Relaxed structures: AgAlO2

Superlattices of AgAlO2 and AgGaO2 were built with (0001) interfaces. Each has n planes of Al and then n of Ga, and n was varied. Each stands free: its atoms and lattice relaxed, so the two kinds of layer share one in-plane lattice. The two pure crystals are given unstrained, in the same structure.

Ag2AlGaO4 (P-3m1), 1 + 1 superlattice, relaxed in r2SCAN (VASP):
{"group": "P-3m1", "cell": {"a": 2.935, "c": 12.349}, "sites": [["Ag", "2d", "1/3", "2/3", 0.2532], ["Al", "1b", 0, 0, 0.5], ["Ga", "1a", 0, 0, 0], ["O", "2d", "1/3", "2/3", 0.0831], ["O", "2d", "1/3", "2/3", 0.4239]]}

Ag2AlGaO4 (P-6m2), 2 + 2 superlattice, relaxed in r2SCAN (VASP):
{"group": "P-6m2", "cell": {"a": 2.935, "c": 24.694}, "sites": [["Ag", "1c", "1/3", "2/3", 0], ["Ag", "1d", "1/3", "2/3", 0.5], ["Ag", "2i", "2/3", "1/3", 0.2532], ["Al", "2g", 0, 0, 0.3766], ["Ga", "2g", 0, 0, 0.1266], ["O", "2h", "1/3", "2/3", 0.0851], ["O", "2h", "1/3", "2/3", 0.4146], ["O", "2i", "2/3", "1/3", 0.1681], ["O", "2i", "2/3", "1/3", 0.3385]]}

AgGaO2 (P63/mmc), relaxed in r2SCAN (VASP):
{"group": "P6_3/mmc", "cell": {"a": 2.991, "c": 12.425}, "sites": [["Ag", "2c", "1/3", "2/3", 0.25], ["Ga", "2a", 0, 0, 0], ["O", "4f", "1/3", "2/3", 0.081]]}
